Sc4CuAu3 (Im-3m)

This crystal was built from ScAu (Pm-3m) by replacing 25% of the Au by Cu in an ordered pattern.

Structure relaxed by r2SCAN in the program VASP. Also run on that structure: LDA+SOC (GPAW). Relaxed separately: PBEsol (Quantum ESPRESSO) and the machine-learned potential PET-MAD-S 1.6.

Computing times, on virtual CPUs of a shared Intel Xeon server
Method | k-points | One run
r2SCAN (VASP) | 7×7×7 | not given
r2SCAN (GPAW) | 7×7×7 | 9 min on 6 CPUs
PBEsol (Quantum ESPRESSO) | 7×7×7 | not given
LDA+SOC (GPAW) | 7×7×7 | 3.1 min on 2 CPUs
rSCAN (GPAW) | 7×7×7 | 6.9 min on 2 CPUs
PET-MAD-S 1.6 | n/a | under 1 s on 1 CPU
One run is the wall time to compute the 8-atom cell from scratch, at fixed geometry with those k-points, plus any analysis of its bands, orbitals and charges, which differs between methods.

The density of states is a broadened average over interpolated bands, and can be 20% or more from the value at the Fermi level itself.

The crystal is cubic (Im-3m). Its primitive cell in POSCAR format:
Sc4CuAu3
1.0
3.3556 3.3556 3.3556
-3.3556 3.3556 -3.3556
-3.3556 3.3556 3.3556
Sc Cu Au
4 1 3
Direct
0.5 0 0
0.5 0.5 0.5
0 0 0.5
0 0.5 0
0 0 0
0 0.5 0.5
0.5 0 0.5
0.5 0.5 0

At 0 K, PBEsol finds it unstable, with imaginary vibration at the zone centre (down to 38i cm⁻¹).

Property | Method and value
Formation energy (eV/atom) | r2SCAN gives −0.732, PBEsol gives −0.685, PET-MAD-S 1.6 gives −0.707
Volume per atom (Å³) | r2SCAN gives 18.89, PBEsol gives 18.34, PET-MAD-S 1.6 gives 18.98
Bulk modulus (GPa) | PBEsol gives 114, PET-MAD-S 1.6 gives 99
Density of states within 0.4 eV of E_F (states/eV per atom) | r2SCAN gives 0.67, PBEsol gives 0.81, LDA+SOC gives 0.85

It has no band gap in r2SCAN.